Relaxed structures: K2PtBr6

Biaxial strain was applied to K2PtBr6 in the (001) plane. Positive strain is tensile. The atoms and the rest of the lattice relaxed, so that the only stress is the imposed one.

K2PtBr6 (P4/mnc), +0.75% biaxial strain in the (001) plane, relaxed in PBEsol (VASP):
{"group": "P4/mnc", "cell": {"a": 7.102, "c": 10.656}, "sites": [["Br", "4e", 0, 0, 0.232], ["Br", "8h", 0.2025, 0.2836, 0], ["K", "4d", 0, 0.5, 0.25], ["Pt", "2a", 0, 0, 0]]}

K2PtBr6 (P4/mnc), +1.5% biaxial strain in the (001) plane, relaxed in PBEsol (VASP):
{"group": "P4/mnc", "cell": {"a": 7.155, "c": 10.569}, "sites": [["Br", "4e", 0, 0, 0.2339], ["Br", "8h", 0.2035, 0.2797, 0], ["K", "4d", 0, 0.5, 0.25], ["Pt", "2a", 0, 0, 0]]}

K2PtBr6 (P4/mnc), +2.25% biaxial strain in the (001) plane, relaxed in PBEsol (VASP):
{"group": "P4/mnc", "cell": {"a": 7.208, "c": 10.478}, "sites": [["Br", "4e", 0, 0, 0.2359], ["Br", "8h", 0.2045, 0.2757, 0], ["K", "4d", 0, 0.5, 0.25], ["Pt", "2a", 0, 0, 0]]}

K2PtBr6 (P4/mnc), +2.25% biaxial strain in the (001) plane, other dimensions held, relaxed in PBEsol (VASP):
{"group": "P4/mnc", "cell": {"a": 7.208, "c": 10.736}, "sites": [["Br", "4e", 0, 0, 0.2305], ["Br", "8h", 0.1995, 0.2799, 0], ["K", "4d", 0, 0.5, 0.25], ["Pt", "2a", 0, 0, 0]]}
